Relaxed structures: BaMg2AuAg

In BaMg2AuAg, a fraction x of the Ba atoms was replaced by Sr. Every composition used one cell of 10 atoms with 2 of these sites, and the atoms and the lattice relaxed.

BaMg2AuAg (Fmm2), relaxed in r2SCAN (our DFT code):
{"group": "Fmm2", "cell": {"a": 6.361, "b": 6.389, "c": 12.729}, "sites": [["Ag", "4a", 0, 0, 0.3828], ["Au", "4a", 0, 0, 0.6167], ["Ba", "4a", 0, 0, 0.9997], ["Mg", "8b", 0.25, 0.25, 0.2443]]}

BaMg2AuAg (Fmm2), relaxed in PBEsol (our DFT code):
{"group": "Fmm2", "cell": {"a": 6.304, "b": 6.329, "c": 12.541}, "sites": [["Ag", "4a", 0, 0, 0.3842], ["Au", "4a", 0, 0, 0.6137], ["Ba", "4a", 0, 0, 0], ["Mg", "8b", 0.25, 0.25, 0.2449]]}

BaMg2AuAg (Fmm2), relaxed in rVV10 (VASP):
{"group": "Fmm2", "cell": {"a": 6.391, "b": 6.426, "c": 12.866}, "sites": [["Ag", "4a", 0, 0, 0.3808], ["Au", "4a", 0, 0, 0.6167], ["Ba", "4a", 0, 0, 0.9996], ["Mg", "8b", 0.25, 0.25, 0.2453]]}

BaMg2AuAg (Fmm2), relaxed in SCAN+rVV10 (VASP):
{"group": "Fmm2", "cell": {"a": 6.286, "b": 6.324, "c": 12.537}, "sites": [["Ag", "4a", 0, 0, 0.3819], ["Au", "4a", 0, 0, 0.6177], ["Ba", "4a", 0, 0, 0.9998], ["Mg", "8b", 0.25, 0.25, 0.2442]]}

BaMg2AuAg (Fmm2), relaxed in r2SCAN+SOC (our DFT code):
{"group": "Fmm2", "cell": {"a": 6.356, "b": 6.389, "c": 12.673}, "sites": [["Ag", "4a", 0, 0, 0.3834], ["Au", "4a", 0, 0, 0.617], ["Ba", "4a", 0, 0, 0.9999], ["Mg", "8b", 0.25, 0.25, 0.2437]]}

BaMg2AuAg (Fmm2), relaxed in HSE06 (our DFT code):
{"group": "Fmm2", "cell": {"a": 6.403, "b": 6.436, "c": 12.823}, "sites": [["Ag", "4a", 0, 0, 0.3836], ["Au", "4a", 0, 0, 0.6164], ["Ba", "4a", 0, 0, 0.0003], ["Mg", "8b", 0.25, 0.25, 0.2437]]}

BaMg2AuAg (Fmm2), relaxed in LDA (SIESTA):
{"group": "Fmm2", "cell": {"a": 6.239, "b": 6.259, "c": 12.319}, "sites": [["Ag", "4a", 0, 0, 0.3836], ["Au", "4a", 0, 0, 0.6131], ["Ba", "4a", 0, 0, 0.9998], ["Mg", "8b", 0.25, 0.25, 0.2456]]}

BaSrMg4Au2Ag2 (Amm2), relaxed in PBEsol (our DFT code):
{"group": "Amm2", "cell": {"a": 6.234, "b": 6.276, "c": 12.449}, "sites": [["Ag", "2a", 0, 0, 0.3859], ["Ag", "2b", 0.5, 0, 0.8854], ["Au", "2a", 0, 0, 0.6113], ["Au", "2b", 0.5, 0, 0.1125], ["Ba", "2b", 0.5, 0, 0.4997], ["Mg", "8f", 0.2486, 0.2499, 0.2448], ["Sr", "2a", 0, 0, 0.0012]]}

BaSrMg4Au2Ag2 (Amm2), relaxed in rVV10 (VASP):
{"group": "Amm2", "cell": {"a": 6.322, "b": 6.37, "c": 12.738}, "sites": [["Ag", "2a", 0, 0, 0.3834], ["Ag", "2b", 0.5, 0, 0.8826], ["Au", "2a", 0, 0, 0.6137], ["Au", "2b", 0.5, 0, 0.1148], ["Ba", "2b", 0.5, 0, 0.4993], ["Mg", "8f", 0.2487, 0.2499, 0.2452], ["Sr", "2a", 0, 0, 0.0009]]}

BaSrMg4Au2Ag2 (Amm2), relaxed in SCAN+rVV10 (VASP):
{"group": "Amm2", "cell": {"a": 6.218, "b": 6.27, "c": 12.39}, "sites": [["Ag", "2a", 0, 0, 0.3843], ["Ag", "2b", 0.5, 0, 0.8838], ["Au", "2a", 0, 0, 0.6135], ["Au", "2b", 0.5, 0, 0.1159], ["Ba", "2b", 0.5, 0, 0.4992], ["Mg", "8f", 0.248, 0.2498, 0.7442], ["Sr", "2a", 0, 0, 0.0019]]}

BaSrMg4Au2Ag2 (Amm2), relaxed in r2SCAN+SOC (our DFT code):
{"group": "Amm2", "cell": {"a": 6.283, "b": 6.333, "c": 12.528}, "sites": [["Ag", "2a", 0, 0, 0.3858], ["Ag", "2b", 0.5, 0, 0.8851], ["Au", "2a", 0, 0, 0.6133], ["Au", "2b", 0.5, 0, 0.1153], ["Ba", "2b", 0.5, 0, 0.4994], ["Mg", "8f", 0.2481, 0.2498, 0.7437], ["Sr", "2a", 0, 0, 0.0019]]}

BaSrMg4Au2Ag2 (Amm2), relaxed in HSE06 (our DFT code):
{"group": "Amm2", "cell": {"a": 6.345, "b": 6.393, "c": 12.649}, "sites": [["Ag", "2a", 0, 0, 0.386], ["Ag", "2b", 0.5, 0, 0.8848], ["Au", "2a", 0, 0, 0.6132], ["Au", "2b", 0.5, 0, 0.115], ["Ba", "2b", 0.5, 0, 0.5], ["Mg", "8f", 0.2481, 0.2499, 0.2436], ["Sr", "2a", 0, 0, 0.0019]]}

BaSrMg4Au2Ag2 (Amm2), relaxed in LDA (SIESTA):
{"group": "Amm2", "cell": {"a": 6.166, "b": 6.198, "c": 12.25}, "sites": [["Ag", "2a", 0, 0, 0.3852], ["Ag", "2b", 0.5, 0, 0.8848], ["Au", "2a", 0, 0, 0.6108], ["Au", "2b", 0.5, 0, 0.112], ["Ba", "2b", 0.5, 0, 0.4994], ["Mg", "8f", 0.2486, 0.25, 0.7455], ["Sr", "2a", 0, 0, 0.001]]}

SrMg2AuAg (Fmm2), relaxed in r2SCAN (our DFT code):
{"group": "Fmm2", "cell": {"a": 6.237, "b": 6.246, "c": 12.452}, "sites": [["Ag", "4a", 0, 0, 0.3865], ["Au", "4a", 0, 0, 0.6115], ["Mg", "8b", 0.25, 0.25, 0.2443], ["Sr", "4a", 0, 0, 0.001]]}

SrMg2AuAg (Fmm2), relaxed in PBEsol (our DFT code):
{"group": "Fmm2", "cell": {"a": 6.181, "b": 6.192, "c": 12.382}, "sites": [["Ag", "4a", 0, 0, 0.387], ["Au", "4a", 0, 0, 0.6099], ["Mg", "8b", 0.25, 0.25, 0.2449], ["Sr", "4a", 0, 0, 0.0011]]}

SrMg2AuAg (Fmm2), relaxed in SCAN+rVV10 (VASP):
{"group": "Fmm2", "cell": {"a": 6.168, "b": 6.18, "c": 12.277}, "sites": [["Ag", "4a", 0, 0, 0.3859], ["Au", "4a", 0, 0, 0.612], ["Mg", "8b", 0.25, 0.25, 0.2443], ["Sr", "4a", 0, 0, 0.0012]]}

SrMg2AuAg (Fmm2), relaxed in r2SCAN+SOC (our DFT code):
{"group": "Fmm2", "cell": {"a": 6.228, "b": 6.24, "c": 12.418}, "sites": [["Ag", "4a", 0, 0, 0.3869], ["Au", "4a", 0, 0, 0.6118], ["Mg", "8b", 0.25, 0.25, 0.2438], ["Sr", "4a", 0, 0, 0.0014]]}

SrMg2AuAg (Fmm2), relaxed in LDA (SIESTA):
{"group": "Fmm2", "cell": {"a": 6.096, "b": 6.104, "c": 12.224}, "sites": [["Ag", "4a", 0, 0, 0.3865], ["Au", "4a", 0, 0, 0.6094], ["Mg", "8b", 0.25, 0.25, 0.2455], ["Sr", "4a", 0, 0, 0.0007]]}
